Triclinic ScGaV2O8 from first principles

ScGaV2O8 was built from InVO4 (P2/c) by making a 2 + 2 superlattice of In and Ga (001) planes, then replacing In by Sc.

r2SCAN: meta-GGA DFT (VASP), gave the structure
HSE06: hybrid DFT (VASP), at the r2SCAN geometry
PBEsol: plane-wave DFT (Quantum ESPRESSO), relaxed for itself

Computing times, on virtual CPUs of a shared Intel Xeon server
Method | k-points | One run
r2SCAN (VASP) | 5×4×2 | not given
PBEsol (Quantum ESPRESSO) | 5×4×2 | 5.7 min on 16 CPUs
M05-2X (VASP) | 3×2×1 | not given
HSE06 (VASP) | 3×2×1 | not given
One run is the wall time to compute the 24-atom cell from scratch, at fixed geometry with those k-points, plus any analysis of its bands, orbitals and charges, which differs between methods.

The crystal is triclinic, P-1 (No. 2), with a = 4.624 Å, b = 5.481 Å, c = 9.728 Å, α = 93.0°, β = 92.4°, γ = 94.5°. Its sites are O 2i (0.246, 0.884, 0.050), 2i (0.767, 0.131, 0.459), 2i (0.258, 0.133, 0.791), 2i (0.234, 0.097, 0.313), 2i (0.224, 0.582, 0.264), 2i (0.676, 0.372, 0.226), 2i (0.293, 0.385, 0.540), 2i (0.282, 0.395, 0.018); V 2i (0.526, 0.308, 0.383), 2i (0.455, 0.680, 0.124); Ga 2i (0.005, 0.194, 0.633); Sc 2i (0.012, 0.206, 0.141).

Property | Method and value
Band gap (eV) | r2SCAN gives 2.26, HSE06 gives 3.37, PBEsol gives 2.02
Formation energy (eV/atom) | r2SCAN gives −2.721, PBEsol gives −2.542
Volume per atom (Å³) | r2SCAN gives 10.22, PBEsol gives 10.06
Harmonic-mean electron mass (m_e) | r2SCAN gives 2.655, PBEsol gives 2.381

In r2SCAN the gap is indirect; the valence edge is mainly O p; the conduction edge is mainly V d. M05-2X typically makes a semiconductor's gap 2.1 eV too wide. The hybrid M05-2X in the program VASP disagrees on the band gap, giving 6.80 eV.

At 0 K, the machine-learned potential PET-OMAD-S finds no imaginary vibration at the zone centre.